Relaxed structures: Ag2CuSbTe4

In Ag2CuSbTe4, one Cu atom in 5 was replaced by Mg or Zn. All runs used one cell of 40 atoms, in which the atoms and the lattice relaxed.

Ag2CuSbTe4 (I-42m), relaxed in r2SCAN+rVV10:
{"group": "I-42m", "cell": {"a": 6.19, "c": 12.833}, "sites": [["Ag", "4d", 0, 0.5, 0.25], ["Cu", "2a", 0, 0, 0], ["Sb", "2b", 0, 0, 0.5], ["Te", "8i", 0.2306, 0.2306, 0.1224]]}

Mg substituting for Cu in Ag2CuSbTe4 (I-42m), 1 in 5, relaxed in r2SCAN:
{"group": "I-4", "cell": {"a": 14.06, "c": 12.909}, "sites": [["Ag", "2c", 0, 0.5, 0.25], ["Ag", "2d", 0, 0.5, 0.75], ["Ag", "8g", 0.0992, 0.2039, 0.2514], ["Ag", "8g", 0.106, 0.2027, 0.7459], ["Cu", "8g", 0.0986, 0.7014, 0.4997], ["Mg", "2a", 0, 0, 0], ["Sb", "2b", 0, 0, 0.5], ["Sb", "8g", 0.1003, 0.6956, 0.0046], ["Te", "8g", 0.039, 0.3477, 0.6208], ["Te", "8g", 0.0491, 0.847, 0.8696], ["Te", "8g", 0.0531, 0.8389, 0.3776], ["Te", "8g", 0.0636, 0.3554, 0.1227], ["Te", "8g", 0.2372, 0.7464, 0.6209]]}

Mg substituting for Cu in Ag2CuSbTe4 (I-42m), 1 in 5, relaxed in PBEsol:
{"group": "I-4", "cell": {"a": 13.977, "c": 12.634}, "sites": [["Ag", "2c", 0, 0.5, 0.25], ["Ag", "2d", 0, 0.5, 0.75], ["Ag", "8g", 0.0996, 0.2037, 0.2516], ["Ag", "8g", 0.1058, 0.2029, 0.7461], ["Cu", "8g", 0.0978, 0.7014, 0.5], ["Mg", "2a", 0, 0, 0], ["Sb", "2b", 0, 0, 0.5], ["Sb", "8g", 0.0997, 0.6958, 0.0058], ["Te", "8g", 0.0379, 0.3473, 0.6228], ["Te", "8g", 0.0489, 0.8476, 0.8664], ["Te", "8g", 0.0538, 0.8368, 0.3754], ["Te", "8g", 0.0668, 0.3565, 0.1255], ["Te", "8g", 0.2348, 0.7456, 0.6227]]}

Mg substituting for Cu in Ag2CuSbTe4 (I-42m), 1 in 5, relaxed in r2SCAN+rVV10:
{"group": "I-4", "cell": {"a": 13.976, "c": 12.821}, "sites": [["Ag", "2c", 0, 0.5, 0.25], ["Ag", "2d", 0, 0.5, 0.75], ["Ag", "8g", 0.0993, 0.2037, 0.251], ["Ag", "8g", 0.1065, 0.203, 0.746], ["Cu", "8g", 0.0981, 0.7016, 0.4998], ["Mg", "2a", 0, 0, 0], ["Sb", "2b", 0, 0, 0.5], ["Sb", "8g", 0.1, 0.6955, 0.0052], ["Te", "8g", 0.0388, 0.3476, 0.6212], ["Te", "8g", 0.0487, 0.847, 0.8692], ["Te", "8g", 0.0531, 0.8386, 0.377], ["Te", "8g", 0.0646, 0.3558, 0.1233], ["Te", "8g", 0.2365, 0.7465, 0.621]]}

Zn substituting for Cu in Ag2CuSbTe4 (I-42m), 1 in 5, relaxed in r2SCAN:
{"group": "I-4", "cell": {"a": 14.0, "c": 12.906}, "sites": [["Ag", "2c", 0, 0.5, 0.25], ["Ag", "2d", 0, 0.5, 0.75], ["Ag", "8g", 0.0986, 0.202, 0.2498], ["Ag", "8g", 0.1034, 0.2009, 0.7477], ["Cu", "8g", 0.0988, 0.7006, 0.5005], ["Sb", "2b", 0, 0, 0.5], ["Sb", "8g", 0.1007, 0.6982, 0.0037], ["Te", "8g", 0.0396, 0.3472, 0.6216], ["Te", "8g", 0.0468, 0.8561, 0.8744], ["Te", "8g", 0.0533, 0.8386, 0.3784], ["Te", "8g", 0.0626, 0.355, 0.1221], ["Te", "8g", 0.2367, 0.7464, 0.6227], ["Zn", "2a", 0, 0, 0]]}

Zn substituting for Cu in Ag2CuSbTe4 (I-42m), 1 in 5, relaxed in PBEsol:
{"group": "I-4", "cell": {"a": 13.917, "c": 12.628}, "sites": [["Ag", "2c", 0, 0.5, 0.25], ["Ag", "2d", 0, 0.5, 0.75], ["Ag", "8g", 0.0988, 0.2017, 0.2497], ["Ag", "8g", 0.1031, 0.201, 0.7481], ["Cu", "8g", 0.0986, 0.7008, 0.5005], ["Sb", "2b", 0, 0, 0.5], ["Sb", "8g", 0.1006, 0.698, 0.004], ["Te", "8g", 0.0377, 0.3465, 0.6238], ["Te", "8g", 0.0464, 0.8573, 0.872], ["Te", "8g", 0.0541, 0.8366, 0.376], ["Te", "8g", 0.0651, 0.3559, 0.1245], ["Te", "8g", 0.2345, 0.7459, 0.6248], ["Zn", "2a", 0, 0, 0]]}

Zn substituting for Cu in Ag2CuSbTe4 (I-42m), 1 in 5, relaxed in r2SCAN+rVV10:
{"group": "I-4", "cell": {"a": 13.914, "c": 12.821}, "sites": [["Ag", "2c", 0, 0.5, 0.25], ["Ag", "2d", 0, 0.5, 0.75], ["Ag", "8g", 0.0986, 0.2017, 0.2495], ["Ag", "8g", 0.1035, 0.2009, 0.7477], ["Cu", "8g", 0.0985, 0.7007, 0.5006], ["Sb", "2b", 0, 0, 0.5], ["Sb", "8g", 0.1007, 0.6982, 0.0041], ["Te", "8g", 0.0394, 0.3471, 0.622], ["Te", "8g", 0.0465, 0.8563, 0.8741], ["Te", "8g", 0.0534, 0.8381, 0.3779], ["Te", "8g", 0.0634, 0.3553, 0.1225], ["Te", "8g", 0.2359, 0.7464, 0.6231], ["Zn", "2a", 0, 0, 0]]}
